Relaxed structures: Mg2TiO4

Hydrostatic pressure was applied to Mg2TiO4. The atoms and the lattice relaxed at each pressure.

Mg2TiO4 (Imma), relaxed in GAM (VASP):
{"group": "Imma", "cell": {"a": 5.937, "b": 12.172, "c": 8.568}, "sites": [["Mg", "4a", 0, 0, 0], ["Mg", "4e", 0, 0.25, 0.9816], ["Mg", "8g", 0.25, 0.1323, 0.25], ["O", "4e", 0, 0.25, 0.2215], ["O", "4e", 0, 0.25, 0.7365], ["O", "8h", 0, 0.0047, 0.2488], ["O", "16j", 0.2476, 0.122, 0.9971], ["Ti", "8h", 0, 0.1163, 0.6235]]}

Mg2TiO4 (Imma), at 4 GPa, relaxed in HSE06 (VASP):
{"group": "Imma", "cell": {"a": 5.827, "b": 11.952, "c": 8.365}, "sites": [["Mg", "4a", 0, 0, 0], ["Mg", "4e", 0, 0.25, 0.9842], ["Mg", "8g", 0.25, 0.1323, 0.25], ["O", "4e", 0, 0.25, 0.2255], ["O", "4e", 0, 0.25, 0.7387], ["O", "8h", 0, 0.0057, 0.2483], ["O", "16j", 0.2461, 0.1224, 0.9977], ["Ti", "8h", 0, 0.1164, 0.6239]]}

Mg2TiO4 (Imma), at 4 GPa, relaxed in PBEsol (VASP):
{"group": "Imma", "cell": {"a": 5.828, "b": 11.961, "c": 8.366}, "sites": [["Mg", "4a", 0, 0, 0], ["Mg", "4e", 0, 0.25, 0.984], ["Mg", "8g", 0.25, 0.1323, 0.25], ["O", "4e", 0, 0.25, 0.2259], ["O", "4e", 0, 0.25, 0.7397], ["O", "8h", 0, 0.0062, 0.2478], ["O", "16j", 0.2454, 0.1225, 0.9981], ["Ti", "8h", 0, 0.1164, 0.6243]]}

Mg2TiO4 (Imma), at 4 GPa, relaxed in r2SCAN (VASP):
{"group": "Imma", "cell": {"a": 5.828, "b": 11.958, "c": 8.357}, "sites": [["Mg", "4a", 0, 0, 0], ["Mg", "4e", 0, 0.25, 0.9849], ["Mg", "8g", 0.25, 0.1325, 0.25], ["O", "4e", 0, 0.25, 0.2264], ["O", "4e", 0, 0.25, 0.7405], ["O", "8h", 0, 0.0067, 0.2476], ["O", "16j", 0.2447, 0.1226, 0.9983], ["Ti", "8h", 0, 0.1162, 0.6242]]}

Mg2TiO4 (Imma), at 4 GPa, relaxed in GAM (VASP):
{"group": "Imma", "cell": {"a": 5.885, "b": 12.072, "c": 8.473}, "sites": [["Mg", "4a", 0, 0, 0], ["Mg", "4e", 0, 0.25, 0.9825], ["Mg", "8g", 0.25, 0.1324, 0.25], ["O", "4e", 0, 0.25, 0.2234], ["O", "4e", 0, 0.25, 0.7383], ["O", "8h", 0, 0.0054, 0.2483], ["O", "16j", 0.2466, 0.1222, 0.9977], ["Ti", "8h", 0, 0.1163, 0.6238]]}

Mg2TiO4 (Imma), at 8 GPa, relaxed in HSE06 (VASP):
{"group": "Imma", "cell": {"a": 5.786, "b": 11.875, "c": 8.29}, "sites": [["Mg", "4b", 0, 0, 0.5], ["Mg", "4e", 0, 0.25, 0.515], ["Mg", "8g", 0.25, 0.1324, 0.25], ["O", "4e", 0, 0.25, 0.2727], ["O", "4e", 0, 0.25, 0.7598], ["O", "8h", 0, 0.0063, 0.252], ["O", "16j", 0.2453, 0.1226, 0.502], ["Ti", "8h", 0, 0.1164, 0.8758]]}

Mg2TiO4 (Imma), at 8 GPa, relaxed in PBEsol (VASP):
{"group": "Imma", "cell": {"a": 5.785, "b": 11.882, "c": 8.289}, "sites": [["Mg", "4a", 0, 0, 0], ["Mg", "4e", 0, 0.25, 0.9849], ["Mg", "8g", 0.25, 0.1324, 0.25], ["O", "4e", 0, 0.25, 0.2277], ["O", "4e", 0, 0.25, 0.7412], ["O", "8h", 0, 0.0069, 0.2476], ["O", "16j", 0.2445, 0.1227, 0.9984], ["Ti", "8h", 0, 0.1164, 0.6246]]}

Mg2TiO4 (Imma), at 8 GPa, relaxed in r2SCAN (VASP):
{"group": "Imma", "cell": {"a": 5.787, "b": 11.881, "c": 8.284}, "sites": [["Mg", "4a", 0, 0, 0], ["Mg", "4e", 0, 0.25, 0.9857], ["Mg", "8g", 0.25, 0.1326, 0.25], ["O", "4e", 0, 0.25, 0.2281], ["O", "4e", 0, 0.25, 0.7419], ["O", "8h", 0, 0.0073, 0.2474], ["O", "16j", 0.2438, 0.1227, 0.9986], ["Ti", "8h", 0, 0.1162, 0.6245]]}

Mg2TiO4 (Imma), at 8 GPa, relaxed in GAM (VASP):
{"group": "Imma", "cell": {"a": 5.838, "b": 11.983, "c": 8.388}, "sites": [["Mg", "4a", 0, 0, 0], ["Mg", "4e", 0, 0.25, 0.9835], ["Mg", "8g", 0.25, 0.1325, 0.25], ["O", "4e", 0, 0.25, 0.2254], ["O", "4e", 0, 0.25, 0.74], ["O", "8h", 0, 0.006, 0.248], ["O", "16j", 0.2457, 0.1225, 0.9981], ["Ti", "8h", 0, 0.1163, 0.624]]}

Mg2TiO4 (Imma), at 12 GPa, relaxed in HSE06 (VASP):
{"group": "Imma", "cell": {"a": 5.748, "b": 11.806, "c": 8.222}, "sites": [["Mg", "4a", 0, 0, 0], ["Mg", "4e", 0, 0.25, 0.9859], ["Mg", "8g", 0.25, 0.1325, 0.25], ["O", "4e", 0, 0.25, 0.2289], ["O", "4e", 0, 0.25, 0.7415], ["O", "8h", 0, 0.0068, 0.2478], ["O", "16j", 0.2445, 0.1228, 0.9982], ["Ti", "8h", 0, 0.1164, 0.6245]]}

Mg2TiO4 (Imma), at 12 GPa, relaxed in PBEsol (VASP):
{"group": "Imma", "cell": {"a": 5.745, "b": 11.812, "c": 8.219}, "sites": [["Mg", "4a", 0, 0, 0], ["Mg", "4e", 0, 0.25, 0.9858], ["Mg", "8g", 0.25, 0.1325, 0.25], ["O", "4e", 0, 0.25, 0.2295], ["O", "4e", 0, 0.25, 0.7425], ["O", "8h", 0, 0.0074, 0.2475], ["O", "16j", 0.2437, 0.1229, 0.9987], ["Ti", "8h", 0, 0.1164, 0.6249]]}

Mg2TiO4 (Imma), at 12 GPa, relaxed in r2SCAN (VASP):
{"group": "Imma", "cell": {"a": 5.75, "b": 11.812, "c": 8.217}, "sites": [["Mg", "4a", 0, 0, 0], ["Mg", "4e", 0, 0.25, 0.9866], ["Mg", "8g", 0.25, 0.1326, 0.25], ["O", "4e", 0, 0.25, 0.2298], ["O", "4e", 0, 0.25, 0.7432], ["O", "8h", 0, 0.0078, 0.2472], ["O", "16j", 0.2431, 0.1229, 0.9989], ["Ti", "8h", 0, 0.1163, 0.6248]]}

Mg2TiO4 (Imma), at 12 GPa, relaxed in GAM (VASP):
{"group": "Imma", "cell": {"a": 5.797, "b": 11.904, "c": 8.312}, "sites": [["Mg", "4a", 0, 0, 0], ["Mg", "4e", 0, 0.25, 0.9845], ["Mg", "8g", 0.25, 0.1325, 0.25], ["O", "4e", 0, 0.25, 0.2272], ["O", "4e", 0, 0.25, 0.7414], ["O", "8h", 0, 0.0065, 0.2478], ["O", "16j", 0.2449, 0.1226, 0.9984], ["Ti", "8h", 0, 0.1163, 0.6243]]}

Mg2TiO4 (Imma), at 16 GPa, relaxed in HSE06 (VASP):
{"group": "Imma", "cell": {"a": 5.714, "b": 11.742, "c": 8.159}, "sites": [["Mg", "4a", 0, 0, 0], ["Mg", "4e", 0, 0.25, 0.9867], ["Mg", "8g", 0.25, 0.1325, 0.25], ["O", "4e", 0, 0.25, 0.2306], ["O", "4e", 0, 0.25, 0.7427], ["O", "8h", 0, 0.0073, 0.2477], ["O", "16j", 0.2437, 0.1229, 0.9984], ["Ti", "8h", 0, 0.1164, 0.6247]]}

Mg2TiO4 (Imma), at 16 GPa, relaxed in PBEsol (VASP):
{"group": "Imma", "cell": {"a": 5.71, "b": 11.748, "c": 8.154}, "sites": [["Mg", "4a", 0, 0, 0], ["Mg", "4e", 0, 0.25, 0.9867], ["Mg", "8g", 0.25, 0.1325, 0.25], ["O", "4e", 0, 0.25, 0.2312], ["O", "4e", 0, 0.25, 0.7437], ["O", "8h", 0, 0.0079, 0.2474], ["O", "16j", 0.243, 0.123, 0.9988], ["Ti", "8h", 0, 0.1164, 0.6252]]}

Mg2TiO4 (Imma), at 16 GPa, relaxed in r2SCAN (VASP):
{"group": "Imma", "cell": {"a": 5.716, "b": 11.749, "c": 8.155}, "sites": [["Mg", "4b", 0, 0, 0.5], ["Mg", "4e", 0, 0.25, 0.5126], ["Mg", "8g", 0.25, 0.1326, 0.25], ["O", "4e", 0, 0.25, 0.2686], ["O", "4e", 0, 0.25, 0.7556], ["O", "8h", 0, 0.0083, 0.2529], ["O", "16j", 0.2424, 0.123, 0.501], ["Ti", "8h", 0, 0.1163, 0.875]]}

Mg2TiO4 (Imma), at 16 GPa, relaxed in GAM (VASP):
{"group": "Imma", "cell": {"a": 5.758, "b": 11.831, "c": 8.243}, "sites": [["Mg", "4b", 0, 0, 0.5], ["Mg", "4e", 0, 0.25, 0.5149], ["Mg", "8g", 0.25, 0.1326, 0.25], ["O", "4e", 0, 0.25, 0.2712], ["O", "4e", 0, 0.25, 0.7574], ["O", "8h", 0, 0.0071, 0.2524], ["O", "16j", 0.2441, 0.1228, 0.5014], ["Ti", "8h", 0, 0.1163, 0.8755]]}
